Relaxed structures: Ti2MoSi6

Films of Ti2MoSi6 with (001) faces were cut to different thicknesses. Each has the bulk's composition, and bare surfaces. Indices refer to the conventional cell of the ordered crystal (C222). On the hexagonal axes of the simpler crystal in which Ti and Mo aren't told apart, (001) is of the type {0001}. The in-plane lattice was held at the bulk's, and all atoms relaxed.

Ti2MoSi6 (C222), relaxed in PBEsol (VASP):
{"group": "C222", "cell": {"a": 4.667, "b": 8.088, "c": 6.474}, "sites": [["Mo", "2b", 0, 0.5, 0], ["Si", "4g", 0, 0.1662, 0], ["Si", "8l", 0.238, 0.0804, 0.6669], ["Ti", "4k", 0.25, 0.25, 0.3337]]}

The (001) surface of Ti2MoSi6 (C222), 6.5 Å film, relaxed in PBEsol (VASP):
9
Lattice="4.6689 -0.0004 0 -2.3323 4.0425 0 0 0 17.3259" pbc="T T F"
Si 3.482 0.691 6.501
Ti 1.168 2.021 6.472
Si -1.146 3.351 6.501
Si 1.162 0.67 8.663
Mo -1.166 2.021 8.663
Si 1.175 3.372 8.663
Si -0.004 1.373 10.825
Si 2.341 2.669 10.825
Ti 2.334 0 10.854

The (001) surface of Ti2MoSi6 (C222), 13.0 Å film, relaxed in PBEsol (VASP):
18
Lattice="4.6689 -0.0004 0 -2.3323 4.0425 0 0 0 23.8082" pbc="T T F"
Si 3.489 0.698 6.513
Ti 1.168 2.021 6.458
Si -1.153 3.344 6.513
Si 1.153 0.689 8.642
Si 1.183 3.353 8.642
Mo -1.166 2.021 8.695
Ti 2.334 0 10.815
Si 0.014 1.285 10.828
Si 2.323 2.758 10.828
Si 3.55 0.631 12.98
Ti 1.168 2.021 12.993
Si -1.213 3.412 12.98
Mo -1.166 2.021 15.113
Si 1.174 0.653 15.166
Si 1.162 3.389 15.166
Ti 2.334 0 17.35
Si -0.014 1.37 17.295
Si 2.351 2.672 17.295

The (001) surface of Ti2MoSi6 (C222), 19.4 Å film, relaxed in PBEsol (VASP):
27
Lattice="4.6689 -0.0004 0 -2.3323 4.0425 0 0 0 30.2904" pbc="T T F"
Si 3.489 0.699 6.517
Ti 1.168 2.021 6.459
Si -1.152 3.343 6.517
Si 1.154 0.691 8.645
Si 1.183 3.351 8.645
Mo -1.166 2.021 8.699
Ti 2.334 0 10.817
Si 0.014 1.281 10.831
Si 2.323 2.761 10.831
Si 3.548 0.638 12.988
Ti 1.168 2.021 12.984
Si -1.211 3.404 12.988
Si 1.162 0.67 15.145
Mo -1.166 2.021 15.145
Si 1.175 3.372 15.145
Ti 2.334 0 17.307
Si 0.009 1.29 17.302
Si 2.328 2.752 17.302
Si 3.553 0.629 19.46
Ti 1.168 2.021 19.474
Si -1.216 3.413 19.46
Si 1.176 0.653 21.646
Mo -1.166 2.021 21.591
Si 1.161 3.389 21.646
Ti 2.334 0 23.831
Si -0.015 1.372 23.773
Si 2.352 2.67 23.773
